Relaxed structures: MnFe

In MnFe, every Fe atom was replaced by Co, Ni or Ru. Each began in the structure of MnFe, and the atoms and the lattice relaxed within its symmetry.

MnRu (Pm-3m), spin-polarized, relaxed in r2SCAN (GPAW):
{"group": "Pm-3m", "cell": {"a": 3.002}, "sites": [["Mn", "1a", 0, 0, 0], ["Ru", "1b", 0.5, 0.5, 0.5]]}

MnRu (Pm-3m), held on the lattice of MnFe, spin-polarized, relaxed in PBEsol (VASP):
{"group": "Pm-3m", "cell": {"a": 2.772}, "sites": [["Mn", "1a", 0, 0, 0], ["Ru", "1b", 0.5, 0.5, 0.5]]}

MnRu (Pm-3m), held on the lattice of MnFe, spin-polarized, relaxed in r2SCAN (VASP):
{"group": "Pm-3m", "cell": {"a": 2.869}, "sites": [["Mn", "1a", 0, 0, 0], ["Ru", "1b", 0.5, 0.5, 0.5]]}
